Computed properties of PbZnSe2 (I4/mcm)

This crystal was built from PbCdTe2 (I4/mcm; itself made from InTe by substitution) by replacing Cd by Zn, then replacing Te by Se.

How was it computed?
We optimised the atoms and lattice with plane-wave PBEsol in GPAW, keeping the symmetry. For comparison we relaxed it with the machine-learned potential PET-OMAD-S.

Computing times, on virtual CPUs of a shared server
Method | k-points | One run
PBEsol (GPAW) | 7×7×7 | 3.6 min on 2 CPUs
r2SCAN (VASP) | 7×7×7 | not given
PET-OMAD-S | n/a | under 1 s on 1 CPU
One run is the wall time to compute the 8-atom cell from scratch, at fixed geometry with those k-points, plus any analysis of its bands, orbitals and charges, which differs between methods.

A machine-learned potential finds that this structure, once disturbed, distorts and gains at least 37 meV per atom.

Where are the atoms?
The crystal is tetragonal (I4/mcm). Its primitive cell in POSCAR format:
PbZnSe2
1.0
-3.6935 3.6935 3.3224
3.6935 -3.6935 3.3224
3.6935 3.6935 -3.3224
Zn Se Pb
2 4 2
Direct
0.25 0.75 0.5
0.75 0.25 0.5
0.6779 0.1779 0.8558
0.1779 0.3221 0.5
0.8221 0.6779 0.5
0.3221 0.8221 0.1442
0.75 0.75 0
0.25 0.25 0

Zn has 4 Se at 2.49 Å.

What does the calculation predict?
Property | Method and value
Formation energy (eV/atom) | PBEsol gives −0.472, PET-OMAD-S gives −0.478
Volume per atom (Å³) | PBEsol gives 22.66, PET-OMAD-S gives 22.75
Highest TO phonon at Γ (cm⁻¹) | PET-OMAD-S gives 220

It has no band gap in PBEsol. Local-orbital PW91 in the program SIESTA disagrees on the volume per atom, giving 24.53 Å³.

What is known of its stability?
At 0 K, local-orbital PW91 in the program SIESTA finds it unstable, with imaginary vibration at the zone centre (down to 36i cm⁻¹).